Computed properties of KCdFBrCl (Pm)

KCdFBrCl was derived from KCdFCl2 (P21/m) by replacing 50% of the Cl by Br in an ordered pattern.

Method
The geometry is from HSE06 (VASP, 520 eV cutoff) under symmetry constraints. Values from r2SCAN (VASP) and PBEsol (GPAW) follow a separate relaxation.

Computing times, on virtual CPUs of a shared Intel Xeon server
Method | k-points | One run
HSE06 (VASP) | 2×4×2 | not given
PBEsol (GPAW) | 4×7×3 | 4.7 min on 2 CPUs
r2SCAN (VASP) | 4×7×3 | not given
HSEsol (VASP) | 2×4×2 | not given
One run is the wall time to compute the 10-atom cell from scratch, at fixed geometry with those k-points, plus any analysis of its bands, orbitals and charges, which differs between methods. Semilocal runs correct the energies, forces and stresses of HSE06 (VASP) for a coarse k-mesh, and a single run's time leaves them out.

The formation energy's elemental references include the Br2 molecule. The HSE06 k-mesh is coarse, which can put its gap about 0.05 eV off.

Properties
Method | Band gap (eV) | Formation energy (eV/atom) | Volume per atom (Å³) | Harmonic-mean electron mass (m_e)
HSE06 | 4.62 | −1.845 | 28.09 | n/a
r2SCAN | 4.00 | −1.978 | 27.20 | 0.470
PBEsol | 3.36 | −1.765 | 26.71 | 0.442

In HSE06 the gap is nearly direct; the valence edge is mainly Br p. TASK in the program GPAW has no result, as it didn't converge within the allowed steps. The machine-learned potential SevenNet-0+D3(BJ) has no result, as it relaxes the crystal to another structure.

Structure
The crystal is monoclinic (Pm). Its primitive cell in fractional coordinates:
a, b, c = 7.469, 4.067, 10.07 Å; α, β, γ = 90°, 113.35°, 90°
F 0.0826 0.75 0.6541
F 0.9118 0.25 0.355
Br 0.5194 0.75 0.3249
Br 0.7433 0.75 0.0343
Cl 0.4606 0.25 0.6694
Cl 0.2873 0.25 0.9554
K 0.1348 0.75 0.4085
K 0.8566 0.25 0.6046
Cd 0.3808 0.75 0.8136
Cd 0.6229 0.25 0.1803

K has 3 F at 2.55 to 2.70 Å.